Relaxed structures: PtNi3Al4

In PtNi3Al4, every Pt atom was replaced by Cu, Rh or Pd. Each began in the structure of PtNi3Al4, and the atoms and the lattice relaxed within its symmetry.

PtNi3Al4 (P4/mmm), relaxed in PBEsol (VASP):
{"group": "P4/mmm", "cell": {"a": 2.88, "c": 11.945}, "sites": [["Al", "2g", 0, 0, 0.142], ["Al", "2g", 0, 0, 0.3803], ["Ni", "1d", 0.5, 0.5, 0.5], ["Ni", "2h", 0.5, 0.5, 0.2611], ["Pt", "1c", 0.5, 0.5, 0]]}

PdNi3Al4 (P4/mmm), relaxed in PBEsol (VASP):
{"group": "P4/mmm", "cell": {"a": 2.886, "c": 11.855}, "sites": [["Al", "2g", 0, 0, 0.1402], ["Al", "2g", 0, 0, 0.3797], ["Ni", "1d", 0.5, 0.5, 0.5], ["Ni", "2h", 0.5, 0.5, 0.2602], ["Pd", "1c", 0.5, 0.5, 0]]}

CuNi3Al4 (P4/mmm), held on the lattice of PtNi3Al4, relaxed in PBEsol (VASP):
{"group": "P4/mmm", "cell": {"a": 2.88, "c": 11.945}, "sites": [["Al", "2g", 0, 0, 0.135], ["Al", "2g", 0, 0, 0.3781], ["Cu", "1c", 0.5, 0.5, 0], ["Ni", "1d", 0.5, 0.5, 0.5], ["Ni", "2h", 0.5, 0.5, 0.2541]]}
